Relaxed structures: GaAlSb2

One point defect at a time was put into GaAlSb2: Al vacancy (site 1 of 3); Al-on-Sb antisite (site 1 of 6). The perfect cell has 24 atoms. Its lattice was held, and the atoms relaxed.

A neutral Al vacancy (site 1 of 3) in GaAlSb2 (Pmm2), 24-atom cell, relaxed in r2SCAN:
23
Lattice="-4.3575 4.3575 0 -4.3575 -4.3575 0 4.3575 0 18.4297" pbc="T T T"
Ga -4.357 0 0.139
Ga 0 0 0.139
Sb -2.179 -0.141 1.681
Sb -6.536 0.141 1.681
Al -2.179 2.179 3.063
Sb -4.218 -2.179 4.442
Sb -4.497 2.179 4.442
Ga -4.357 0 5.989
Ga 0 0 5.989
Sb -6.536 -0.024 7.575
Sb -2.179 0.024 7.575
Al -2.179 -2.179 9.123
Al -2.179 2.179 9.164
Sb -0.012 -2.179 10.726
Sb 0.012 2.179 10.726
Al -4.357 0 12.301
Al 0 0 12.301
Sb -2.179 0.015 13.876
Sb 2.179 -0.015 13.876
Ga -2.179 -2.179 15.412
Ga -2.179 2.179 15.466
Sb -0.029 -2.179 16.989
Sb 0.029 2.179 16.989

A neutral Al vacancy (site 1 of 3) in GaAlSb2 (Pmm2), 24-atom cell, relaxed in PBEsol:
23
Lattice="-4.3441 4.3441 0 -4.3441 -4.3441 0 4.3441 0 18.3514" pbc="T T T"
Ga -4.344 0 0.198
Ga 0 0 0.198
Sb -2.172 -0.22 1.764
Sb -6.516 0.22 1.764
Al -2.172 2.172 3.058
Sb -4.113 -2.172 4.331
Sb -4.576 2.172 4.331
Ga -4.344 0 5.902
Ga 0 0 5.902
Sb -6.516 -0.038 7.489
Sb -2.172 0.038 7.489
Al -2.172 -2.172 9.035
Al -2.172 2.172 9.109
Sb -0.021 -2.172 10.663
Sb 0.021 2.172 10.663
Al -4.344 0 12.25
Al 0 0 12.25
Sb -2.172 0.023 13.837
Sb 2.172 -0.023 13.837
Ga -2.172 -2.172 15.363
Ga -2.172 2.172 15.448
Sb -0.041 -2.172 16.967
Sb 0.041 2.172 16.967

A neutral Al-on-Sb antisite (site 1 of 6) in GaAlSb2 (Pmm2), 24-atom cell, relaxed in r2SCAN:
24
Lattice="-4.3575 4.3575 0 -4.3575 -4.3575 0 4.3575 0 18.4297" pbc="T T T"
Ga -8.627 0 0.031
Ga -4.445 0 0.031
Al -6.536 0 1.511
Sb -2.179 0 1.493
Al -2.179 -2.22 3.038
Al -2.179 2.22 3.038
Sb -4.357 -2.179 4.591
Sb -4.357 2.179 4.591
Ga -4.362 0 6.137
Ga 0.005 0 6.137
Sb -6.536 0 7.676
Sb -2.179 0 7.658
Al -2.179 -2.176 9.209
Al -2.179 2.176 9.209
Sb 0 -2.179 10.753
Sb 0 2.179 10.753
Al -4.357 0 12.296
Al 0 0 12.296
Sb -2.179 0 13.839
Sb 2.179 0 13.847
Ga -2.179 -2.181 15.374
Ga -2.179 2.181 15.374
Sb 0 -2.179 16.922
Sb 0 2.179 16.922

A neutral Al-on-Sb antisite (site 1 of 6) in GaAlSb2 (Pmm2), 24-atom cell, relaxed in PBEsol:
24
Lattice="-4.3441 4.3441 0 -4.3441 -4.3441 0 4.3441 0 18.3514" pbc="T T T"
Ga -8.599 0 0.034
Ga -4.433 0 0.034
Al -6.516 0 1.503
Sb -2.172 0 1.483
Al -2.172 -2.215 3.02
Al -2.172 2.215 3.02
Sb -4.344 -2.172 4.57
Sb -4.344 2.172 4.57
Ga -4.35 0 6.107
Ga 0.006 0 6.107
Sb -6.516 0 7.64
Sb -2.172 0 7.619
Al -2.172 -2.168 9.168
Al -2.172 2.168 9.168
Sb 0 -2.172 10.708
Sb 0 2.172 10.708
Al -4.345 0 12.246
Al 0 0 12.246
Sb -2.172 0 13.785
Sb 2.172 0 13.795
Ga -2.172 -2.173 15.313
Ga -2.172 2.173 15.313
Sb 0 -2.172 16.855
Sb 0 2.172 16.855
